Tetragonal RuPdGa2 from first principles

The starting structure is a calculated one from the Alexandria database (agm001121203).

How was it computed?
Our DFT code relaxed the cell in r2SCAN, with our DFT code's soft PAW datasets, plane waves to 500 eV, Gaussian smearing of 0.1 eV. That geometry also served for the hybrid HSE06 (our DFT code). A copy was also relaxed with PBEsol (our DFT code) and the machine-learned potential PET-MAD-S 1.6.

Computing times, on virtual CPUs of a shared AMD EPYC server
Method | k-points | One run
r2SCAN (our DFT code) | 13×13×7 | 36 s on 1 CPU
r2SCAN (VASP) | 13×13×7 | not given
PBEsol (our DFT code) | 13×13×7 | 24 s on 1 CPU
mBEEF (VASP) | 13×13×7 | not given
r2SCAN+SOC (our DFT code) | 13×13×7 | 64 s on 1 CPU
HSE06 (our DFT code) | 12×12×7 | 38 s on 6 CPUs
HSEsol (our DFT code) | 12×12×7 | 55 s on 6 CPUs
PET-MAD-S 1.6 | n/a | under 1 s on 1 CPU
One run is the wall time to compute the 4-atom cell from scratch, at fixed geometry with those k-points, plus any analysis of its bands, orbitals and charges, which differs between methods.

The Fermi velocity is from interpolated bands, which at times puts it 10 to 20% too low. HSE06 tends to make a metal's bands too wide and its moments too large, so a GGA is often nearer to measurement. The density of states is a broadened average over interpolated bands, and can be 20% or more from the value at the Fermi level itself.

Where are the atoms?
Tetragonal, P4/mmm (No. 123), with a = 3.057 Å, c = 5.958 Å
Ga 2h (1/2, 1/2, 0.235)
Ru 1a (0, 0, 0)
Pd 1b (0, 0, 1/2)

What does the calculation predict?
Property | Method and value
Formation energy (eV/atom) | r2SCAN gives −0.517, PBEsol gives −0.517, PET-MAD-S 1.6 gives −0.543
Volume per atom (Å³) | r2SCAN gives 13.92, PBEsol gives 13.78, PET-MAD-S 1.6 gives 13.82
Bulk modulus (GPa) | PBEsol gives 192, PET-MAD-S 1.6 gives 177
Density of states at E_F (states/eV per atom) | r2SCAN gives 0.23, HSE06 gives 0.18, PBEsol gives 0.25
Shear modulus (GPa) | PBEsol gives 70, PET-MAD-S 1.6 gives 76
Debye temperature from elasticity (K) | PBEsol gives 361, PET-MAD-S 1.6 gives 375
Highest phonon at Γ (cm⁻¹) | PBEsol gives 235, PET-MAD-S 1.6 gives 240
Mean Fermi velocity (10⁵ m/s) | r2SCAN gives 7.8, HSE06 gives 9.7, PBEsol gives 7.3

It has no band gap in r2SCAN. It has none in HSE06 or HSEsol either.

What is known of its stability?
At 0 K, PBEsol finds no imaginary vibration at the zone centre.